Relaxed structures: Pt7Ag5

In Pt7Ag5, one Ag atom in 10 (next to 5 Ag and 7 Pt) was replaced by Zn, Pd or Au. All runs used one cell of 24 atoms, in which the atoms and the lattice relaxed.

Pt7Ag5 (P2/m), relaxed in r2SCAN+D3(BJ):
{"group": "P2/m", "cell": {"a": 6.27, "b": 3.974, "c": 7.944, "beta": 108.23}, "sites": [["Ag", "1c", 0, 0, 0.5], ["Ag", "2n", 0.0034, 0.5, 0.2514], ["Ag", "2n", 0.3325, 0.5, 0.5834], ["Pt", "1a", 0, 0, 0], ["Pt", "2m", 0.3349, 0, 0.8402], ["Pt", "2m", 0.341, 0, 0.3289], ["Pt", "2n", 0.3335, 0.5, 0.0818]]}

Pt7Ag5 (P2/m), relaxed in HSE06:
{"group": "P2/m", "cell": {"a": 6.304, "b": 4.001, "c": 7.999, "beta": 108.33}, "sites": [["Ag", "1c", 0, 0, 0.5], ["Ag", "2n", 0.0031, 0.5, 0.25], ["Ag", "2n", 0.3336, 0.5, 0.5838], ["Pt", "1a", 0, 0, 0], ["Pt", "2m", 0.3369, 0, 0.8423], ["Pt", "2m", 0.341, 0, 0.3271], ["Pt", "2n", 0.3341, 0.5, 0.0816]]}

Zn substituting for Ag (next to 5 Ag and 7 Pt) in Pt7Ag5 (P2/m), 1 in 10, relaxed in r2SCAN:
24
Lattice="6.2935 3.9701 0.0019 6.2935 -3.9701 0.0019 -3.7896 0 -7.5961" pbc="T T T"
Pt 4.402 -1.985 -6.989
Pt 4.384 1.985 -6.968
Pt -0.023 -0.003 -6.391
Pt 6.271 0.003 -6.39
Ag 1.894 -1.985 -5.67
Ag 1.905 1.985 -5.688
Pt 3.811 -3.917 -5.057
Pt 3.811 -0.053 -5.057
Ag 5.69 -1.985 -4.439
Ag 5.628 1.985 -4.439
Ag 1.265 -0.036 -3.796
Ag 7.558 0.036 -3.794
Ag 3.129 1.985 -3.161
Zn 3.243 -1.985 -3.099
Pt 4.95 -0.033 -2.507
Pt 11.244 0.033 -2.505
Ag 6.911 -1.985 -1.907
Ag 6.896 1.985 -1.921
Pt 2.508 -0.04 -1.247
Pt 8.802 0.04 -1.245
Pt 4.39 -1.985 -0.618
Pt 4.391 1.985 -0.625
Pt 6.295 -3.968 0.002
Pt 6.295 -0.003 0.002

Zn substituting for Ag (next to 5 Ag and 7 Pt) in Pt7Ag5 (P2/m), 1 in 10, relaxed in PBEsol:
24
Lattice="6.2413 3.9461 0.0019 6.2413 -3.9461 0.0019 -3.7582 0 -7.5236" pbc="T T T"
Pt 4.365 -1.973 -6.918
Pt 4.35 1.973 -6.902
Pt -0.018 -0.002 -6.32
Pt 6.223 0.002 -6.318
Ag 1.879 -1.973 -5.616
Ag 1.884 1.973 -5.634
Pt 3.776 -3.904 -5.015
Pt 3.776 -0.042 -5.015
Ag 5.631 -1.973 -4.394
Ag 5.586 1.973 -4.394
Ag 1.254 -0.03 -3.759
Ag 7.495 0.03 -3.757
Zn 3.193 -1.973 -3.084
Ag 3.106 1.973 -3.131
Pt 4.918 -0.029 -2.485
Pt 11.16 0.029 -2.483
Ag 6.854 -1.973 -1.888
Ag 6.847 1.973 -1.9
Pt 2.49 -0.032 -1.234
Pt 8.731 0.032 -1.232
Pt 4.353 -1.973 -0.615
Pt 4.357 1.973 -0.62
Pt 6.241 -3.944 0
Pt 6.241 -0.003 0

Zn substituting for Ag (next to 5 Ag and 7 Pt) in Pt7Ag5 (P2/m), 1 in 10, relaxed in r2SCAN+D3(BJ):
24
Lattice="6.2587 3.947 0.003 6.2587 -3.947 0.003 -3.77 0 -7.5488" pbc="T T T"
Pt 4.376 -1.974 -6.943
Pt 4.357 1.974 -6.921
Pt -0.023 -0.003 -6.345
Pt 6.236 0.003 -6.342
Ag 1.879 -1.974 -5.63
Ag 1.89 1.974 -5.648
Pt 3.784 -3.895 -5.022
Pt 3.784 -0.052 -5.022
Ag 5.656 -1.974 -4.408
Ag 5.597 1.974 -4.407
Ag 1.256 -0.034 -3.772
Ag 7.514 0.034 -3.769
Zn 3.215 -1.974 -3.086
Ag 3.111 1.974 -3.143
Pt 4.929 -0.031 -2.493
Pt 11.188 0.031 -2.49
Ag 6.876 -1.974 -1.897
Ag 6.862 1.974 -1.911
Pt 2.496 -0.039 -1.244
Pt 8.754 0.039 -1.241
Pt 4.368 -1.974 -0.615
Pt 4.369 1.974 -0.622
Pt 6.261 -3.944 0.003
Pt 6.261 -0.003 0.003

Zn substituting for Ag (next to 5 Ag and 7 Pt) in Pt7Ag5 (P2/m), 1 in 10, relaxed in HSE06:
24
Lattice="6.2754 3.9772 -0.013 6.2754 -3.9772 -0.013 -3.7607 0 -7.6046" pbc="T T T"
Pt -3.755 0.003 -7.602
Pt 2.52 -0.003 -7.615
Pt 4.408 -1.989 -7.015
Pt 4.39 1.989 -6.996
Pt -0.022 -0.004 -6.419
Pt 6.254 0.004 -6.432
Ag 1.897 -1.989 -5.698
Ag 1.913 1.989 -5.713
Pt 3.808 -3.924 -5.079
Pt 3.808 -0.053 -5.079
Ag 5.68 -1.989 -4.466
Ag 5.616 1.989 -4.465
Ag 1.267 -0.035 -3.811
Ag 7.542 0.035 -3.824
Ag 3.133 1.989 -3.173
Zn 3.251 -1.989 -3.11
Pt 4.947 -0.031 -2.515
Pt 11.222 0.031 -2.528
Ag 6.897 -1.989 -1.921
Ag 6.881 1.989 -1.933
Pt 2.513 -0.039 -1.255
Pt 8.788 0.039 -1.268
Pt 4.381 -1.989 -0.626
Pt 4.382 1.989 -0.632

Pd substituting for Ag (next to 5 Ag and 7 Pt) in Pt7Ag5 (P2/m), 1 in 10, relaxed in r2SCAN:
24
Lattice="6.3088 3.9902 0.0085 6.3088 -3.9902 0.0085 -3.8068 0 -7.5639" pbc="T T T"
Pt -3.8 -0.003 -7.56
Pt 2.509 0.003 -7.551
Pt 4.407 -1.995 -6.953
Pt 4.39 1.995 -6.915
Pt -0.02 0.001 -6.365
Pt 6.289 -0.001 -6.356
Ag 1.892 -1.995 -5.654
Ag 1.893 1.995 -5.648
Pt -2.481 0.025 -5.062
Pt 3.827 -0.025 -5.053
Ag 5.681 -1.995 -4.403
Ag 5.657 1.995 -4.401
Ag 1.254 -0.016 -3.779
Ag 7.562 0.016 -3.771
Pd 3.176 -1.995 -3.133
Ag 3.138 1.995 -3.142
Pt 4.964 -0.016 -2.472
Pt 11.273 0.016 -2.463
Ag 6.923 -1.995 -1.893
Ag 6.915 1.995 -1.901
Pt 2.511 -0.022 -1.218
Pt 8.82 0.022 -1.21
Pt 4.409 -1.995 -0.615
Pt 4.424 1.995 -0.618

Pd substituting for Ag (next to 5 Ag and 7 Pt) in Pt7Ag5 (P2/m), 1 in 10, relaxed in PBEsol:
24
Lattice="6.2537 3.9592 0.0068 6.2537 -3.9592 0.0068 -3.7716 0 -7.5035" pbc="T T T"
Pt -3.766 -0.002 -7.499
Pt 2.488 0.002 -7.493
Pt 4.369 -1.98 -6.896
Pt 4.354 1.98 -6.864
Pt -0.019 0.001 -6.306
Pt 6.235 -0.001 -6.299
Ag 1.874 -1.98 -5.61
Ag 1.876 1.98 -5.606
Pt -2.466 0.023 -5.019
Pt 3.788 -0.023 -5.012
Ag 5.63 -1.98 -4.371
Ag 5.608 1.98 -4.368
Ag 1.243 -0.015 -3.749
Ag 7.497 0.015 -3.743
Pd 3.149 -1.98 -3.106
Ag 3.113 1.98 -3.119
Pt 4.93 -0.016 -2.459
Pt 11.184 0.016 -2.453
Ag 6.866 -1.98 -1.879
Ag 6.857 1.98 -1.886
Pt 2.492 -0.019 -1.214
Pt 8.746 0.019 -1.207
Pt 4.371 -1.98 -0.613
Pt 4.383 1.98 -0.616

Pd substituting for Ag (next to 5 Ag and 7 Pt) in Pt7Ag5 (P2/m), 1 in 10, relaxed in r2SCAN+D3(BJ):
24
Lattice="6.2716 3.9675 0.0081 6.2716 -3.9675 0.0081 -3.7839 0 -7.5195" pbc="T T T"
Pt -3.778 -0.002 -7.515
Pt 2.494 0.002 -7.507
Pt 4.379 -1.984 -6.911
Pt 4.364 1.984 -6.875
Pt -0.019 0.001 -6.321
Pt 6.252 -0.001 -6.313
Ag 1.878 -1.984 -5.618
Ag 1.879 1.984 -5.613
Pt -2.472 0.024 -5.029
Pt 3.8 -0.024 -5.021
Ag 5.647 -1.984 -4.377
Ag 5.626 1.984 -4.374
Ag 1.246 -0.015 -3.757
Ag 7.517 0.015 -3.749
Pd 3.154 -1.984 -3.116
Ag 3.119 1.984 -3.126
Pt 4.942 -0.015 -2.463
Pt 11.214 0.015 -2.455
Ag 6.886 -1.984 -1.886
Ag 6.878 1.984 -1.892
Pt 2.498 -0.021 -1.215
Pt 8.77 0.021 -1.207
Pt 4.386 -1.984 -0.613
Pt 4.399 1.984 -0.616

Pd substituting for Ag (next to 5 Ag and 7 Pt) in Pt7Ag5 (P2/m), 1 in 10, relaxed in HSE06:
24
Lattice="6.3254 3.9855 0.0129 6.3254 -3.9855 0.0129 -3.822 0 -7.5527" pbc="T T T"
Pt -3.812 -0.003 -7.547
Pt 2.513 0.003 -7.534
Pt 4.416 -1.993 -6.936
Pt 4.399 1.993 -6.895
Pt -0.03 0.004 -6.369
Pt 6.295 -0.004 -6.356
Ag 1.893 -1.993 -5.649
Ag 1.894 1.993 -5.641
Pt -2.489 0.025 -5.058
Pt 3.836 -0.025 -5.045
Ag 5.687 -1.993 -4.392
Ag 5.666 1.993 -4.39
Ag 1.254 -0.017 -3.773
Ag 7.579 0.017 -3.761
Pd 3.183 -1.993 -3.129
Ag 3.15 1.993 -3.13
Pt 4.973 -0.017 -2.451
Pt 11.298 0.017 -2.438
Ag 6.941 -1.993 -1.879
Ag 6.933 1.993 -1.887
Pt 2.518 -0.027 -1.209
Pt 8.843 0.027 -1.196
Pt 4.421 -1.993 -0.61
Pt 4.437 1.993 -0.613

Au substituting for Ag (next to 5 Ag and 7 Pt) in Pt7Ag5 (P2/m), 1 in 10, relaxed in r2SCAN:
24
Lattice="6.3343 3.9846 0.0194 6.3343 -3.9846 0.0194 -3.8353 0 -7.6022" pbc="T T T"
Pt -3.831 -0.001 -7.598
Pt 2.503 0.001 -7.579
Pt 4.413 -1.992 -6.977
Pt 4.402 1.992 -6.939
Pt -0.027 0.002 -6.389
Pt 6.308 -0.002 -6.37
Ag 1.887 -1.992 -5.685
Ag 1.896 1.992 -5.675
Pt -2.494 0.011 -5.102
Pt 3.84 -0.011 -5.082
Ag 5.7 -1.992 -4.421
Ag 5.676 1.992 -4.411
Ag 1.242 -0.001 -3.796
Ag 7.576 0.001 -3.776
Au 3.157 -1.992 -3.151
Ag 3.147 1.992 -3.149
Pt 4.995 0 -2.469
Pt 11.329 0 -2.45
Ag 6.943 -1.992 -1.886
Ag 6.93 1.992 -1.883
Pt 2.52 -0.01 -1.205
Pt 8.854 0.01 -1.186
Pt 4.431 -1.992 -0.597
Pt 4.432 1.992 -0.604

Au substituting for Ag (next to 5 Ag and 7 Pt) in Pt7Ag5 (P2/m), 1 in 10, relaxed in PBEsol:
24
Lattice="6.2741 3.959 0.0148 6.2741 -3.959 0.0148 -3.7935 0 -7.533" pbc="T T T"
Pt -3.79 -0.001 -7.529
Pt 2.484 0.001 -7.514
Pt 4.374 -1.979 -6.914
Pt 4.365 1.979 -6.885
Pt -0.023 0.001 -6.325
Pt 6.251 -0.001 -6.31
Ag 1.871 -1.979 -5.636
Ag 1.879 1.979 -5.628
Pt -2.474 0.009 -5.052
Pt 3.8 -0.009 -5.038
Ag 5.646 -1.979 -4.386
Ag 5.626 1.979 -4.377
Ag 1.234 0 -3.763
Ag 7.508 0 -3.748
Au 3.13 -1.979 -3.124
Ag 3.121 1.979 -3.124
Pt 4.957 0.001 -2.457
Pt 11.231 -0.001 -2.442
Ag 6.88 -1.979 -1.874
Ag 6.869 1.979 -1.871
Pt 2.498 -0.007 -1.203
Pt 8.772 0.007 -1.188
Pt 4.39 -1.979 -0.596
Pt 4.389 1.979 -0.603

Au substituting for Ag (next to 5 Ag and 7 Pt) in Pt7Ag5 (P2/m), 1 in 10, relaxed in r2SCAN+D3(BJ):
24
Lattice="6.2974 3.9623 0.0192 6.2974 -3.9623 0.0192 -3.8128 0 -7.5557" pbc="T T T"
Pt -3.809 -0.001 -7.552
Pt 2.488 0.001 -7.533
Pt 4.385 -1.981 -6.932
Pt 4.375 1.981 -6.897
Pt -0.026 0.002 -6.344
Pt 6.271 -0.002 -6.325
Ag 1.873 -1.981 -5.648
Ag 1.882 1.981 -5.638
Pt -2.485 0.01 -5.067
Pt 3.813 -0.01 -5.048
Ag 5.667 -1.981 -4.393
Ag 5.645 1.981 -4.383
Ag 1.235 0 -3.773
Ag 7.532 0 -3.753
Au 3.138 -1.981 -3.132
Ag 3.128 1.981 -3.131
Pt 4.972 0.001 -2.459
Pt 11.269 -0.001 -2.44
Ag 6.905 -1.981 -1.878
Ag 6.893 1.981 -1.874
Pt 2.505 -0.008 -1.203
Pt 8.803 0.008 -1.184
Pt 4.408 -1.981 -0.594
Pt 4.407 1.981 -0.602

Au substituting for Ag (next to 5 Ag and 7 Pt) in Pt7Ag5 (P2/m), 1 in 10, relaxed in HSE06:
24
Lattice="6.3518 3.9724 0.0219 6.3518 -3.9724 0.0219 -3.8488 0 -7.6055" pbc="T T T"
Pt -3.844 -0.001 -7.602
Pt 2.508 0.001 -7.58
Pt 4.422 -1.986 -6.976
Pt 4.41 1.986 -6.937
Pt -0.036 0.003 -6.404
Pt 6.316 -0.003 -6.382
Ag 1.889 -1.986 -5.69
Ag 1.897 1.986 -5.682
Pt -2.503 0.011 -5.11
Pt 3.849 -0.011 -5.088
Ag 5.707 -1.986 -4.422
Ag 5.686 1.986 -4.412
Ag 1.246 -0.003 -3.796
Ag 7.597 0.003 -3.774
Au 3.172 -1.986 -3.15
Ag 3.16 1.986 -3.145
Pt 5.006 -0.001 -2.458
Pt 11.357 0.001 -2.437
Ag 6.963 -1.986 -1.878
Ag 6.952 1.986 -1.876
Pt 2.531 -0.013 -1.196
Pt 8.882 0.013 -1.174
Pt 4.444 -1.986 -0.596
Pt 4.445 1.986 -0.602
